Crystal record: NaCuV2O6 (C2/c)

The starting structure is that of AgTlV2O6 (C2/c), with Tl replaced by Na, and Ag replaced by Cu.

VASP relaxed the atoms and the lattice in PBE+U, with PBE PAW potentials (O, Na_pv, V_pv, Cu), a 520 eV cutoff, Gaussian smearing of 0.05 eV, U = 3.25 eV on V d and 3×3×5 k-points along the computed cell's own vectors. r2SCAN was run once at that geometry, with no U, from the same starting spins. The spins are collinear and spin–orbit coupling is left out, so no moment has an orbital part. An atom's moment is the part within a sphere round it, so the atoms' moments needn't add up to the cell's.

Computing times, on virtual CPUs of a shared Intel Xeon server
Method | k-points | Work | Runs | Total CPU time
PBE+U (VASP) | 3×3×5 | 1 cell of 20 atoms, relaxed | 6 | 4.4 h
r2SCAN (VASP) | 3×3×5 | 1 cell of 20 atoms, fixed geometry | 1 | 1.9 h
A total includes any relaxation, mostly from another method's geometry, and further runs for band edges, spin states, other properties or references, whose cells and meshes can differ.

The atoms moved far, or the cell changed much in shape, as it relaxed. So its bonds may not be those of the starting structure. The PBE+U formation energy is against the pure elements, each relaxed by the same method but with no U on V. It includes the fitted corrections of Wang et al. (2021) that the Materials Project uses: −0.687 eV for each O and −1.700 eV for each V. In a test on known compounds, such values lay typically 0.05 eV per atom from measured enthalpies, and over 0.18 in one case of ten. It doesn't show whether the crystal is stable against other compounds.

The crystal is monoclinic (C2/c). Its 20-atom cell in fractional coordinates:
a, b, c = 8.032, 8.032, 5.844 Å; α, β, γ = 118.33°, 118.33°, 80.13°
O 0.3941 0.3271 0.6753
O 0.6729 0.6059 0.8247
O 0.6059 0.6729 0.3247
O 0.3271 0.3941 0.1753
O 0.8449 0.3808 0.1352
O 0.6192 0.1551 0.3648
O 0.1551 0.6192 0.8648
O 0.3808 0.8449 0.6352
O 0.7664 0.9607 0.9092
O 0.0393 0.2336 0.5908
O 0.2336 0.0393 0.0908
O 0.9607 0.7664 0.4092
Na 0.8965 0.1035 0.75
Na 0.1035 0.8965 0.25
V 0.3989 0.2272 0.3264
V 0.7728 0.6011 0.1736
V 0.6011 0.7728 0.6736
V 0.2272 0.3989 0.8264
Cu 0.2201 0.7799 0.75
Cu 0.7799 0.2201 0.25

Spin moments in μB, in the same order of atoms:
PBE+U: 0.00 0.00 0.00 0.00 0.00 0.00 0.00 0.00 0.00 0.00 0.00 0.00 0.00 0.00 0.00 0.00 0.00 0.00 0.00 0.00
r2SCAN: 0.00 0.00 0.00 0.00 0.00 0.00 0.00 0.00 0.00 0.00 0.00 0.00 0.00 0.00 0.00 0.00 0.00 0.00 0.00 0.00

Net spin moment of the 20-atom cell: PBE+U gives 0.00 μB, r2SCAN gives 0.00 μB
Formation energy: PBE+U gives −2.111 eV/atom
Volume: PBE+U gives 14.57 Å³ per atom

In PBE+U the state given has no atom with a moment of 0.1 μB or more, and a gap at the computed k-points. Its spins started with sizes of 3 μB on V and 1 μB on Cu. The crystal was first relaxed from a start with parallel spins, and two other patterns of signs were then tried at that geometry. Both ended with much the same moments as the first. An order that wasn't tried may lie lower. The relaxation kept the symmetry of the atoms and their starting spins. Any distortions of under 0.02 Å were then averaged out.